Na2NiBr5 (I4mm)

This crystal was derived from Cs2NiBr5 (I4mm) by replacing Cs by Na.

PBEsol: plane-wave DFT (our DFT code), gave the structure
SevenNet-l3i5: machine-learned potential, relaxed for itself
r2SCAN: meta-GGA DFT (our DFT code), relaxed for itself

Computing times, on virtual CPUs of a shared AMD EPYC server
Method | k-points | One run
PBEsol (our DFT code) | 5×5×5 | 54 s on 1 CPU
r2SCAN (our DFT code) | 5×5×5 | 51 s on 1 CPU
MS1 (VASP) | 5×5×5 | not given
PBE0 (VASP) | 3×3×3 | not given
SevenNet-l3i5 | n/a | under 1 s on 1 CPU
PBEsol+DMFT (w2dynamics) | 6×6×6 | not given
One run is the wall time to compute the 8-atom cell from scratch, at fixed geometry with those k-points, plus any analysis of its bands, orbitals and charges, which differs between methods. DMFT's k-points and times are for primitive cells, which can have fewer atoms, and one run covers its bands and all the iterations of its loop.

The cell's proportions changed by 23% as it relaxed. A machine-learned potential finds that this structure, once disturbed, distorts and gains at least 34 meV per atom. The formation energy's elemental references include the Br2 molecule. Bulk Na2NiBr5 was computed with parallel spins. At its relaxed geometry under PBEsol, the lower of two antiparallel starts ends within 15 meV per magnetic atom, so the true order is left open. A review of the runs doubts the band gap from PBE0 (VASP), as the step to a band edge, which was taken from another method's bands, may not hold here.

Property | PBEsol | SevenNet-l3i5 | r2SCAN
Band gap (eV) | 0.14 | n/a | 0.54
Formation energy (eV/atom) | −0.975 | −0.883 | −1.126
Spin moment per atom (μB) | 0.12 | n/a | 0.12
Volume per atom (Å³) | 27.43 | 31.74 | 30.89
Harmonic-mean hole mass (m_e) | n/a | n/a | 1.06

The PBEsol gap is so narrow that the bands may be crossed or inverted. The hybrid HSE06 in our DFT code has no result, as it relaxes the crystal to another structure. The hybrid HSE06 in the program VASP has no result, as it relaxes the crystal to another structure. Dynamical mean-field theory (PBEsol+DMFT in w2dynamics; U = 8.9 eV and J = 0.93 eV on Ni d; a static U of 3 eV on Br p) describes the paramagnet at 600 K. Such results depend on U and J, and a gap is typically 0.6 eV off. The paramagnet is an insulator, whose states are 31% Ni d just below the gap and 31% just above. It has a gap of about 0.4 eV and unscreened d moments of up to 1.0 μB.

At 0 K, PBEsol finds it unstable, with imaginary vibration at the zone centre (down to 38i cm⁻¹).

The crystal is tetragonal (I4mm). Its primitive cell in extended XYZ format, in Å:
8
Lattice="-3.701 3.701 4.005 3.701 -3.701 4.005 3.701 3.701 -4.005" pbc="T T T"
Ni 0 0 6.2
Br 0 0 0.561
Br -1.645 1.645 5.895
Br 1.645 1.645 5.895
Br 1.645 -1.645 5.895
Br 2.056 2.056 1.89
Na 3.701 0 4.002
Na 0 3.701 4.002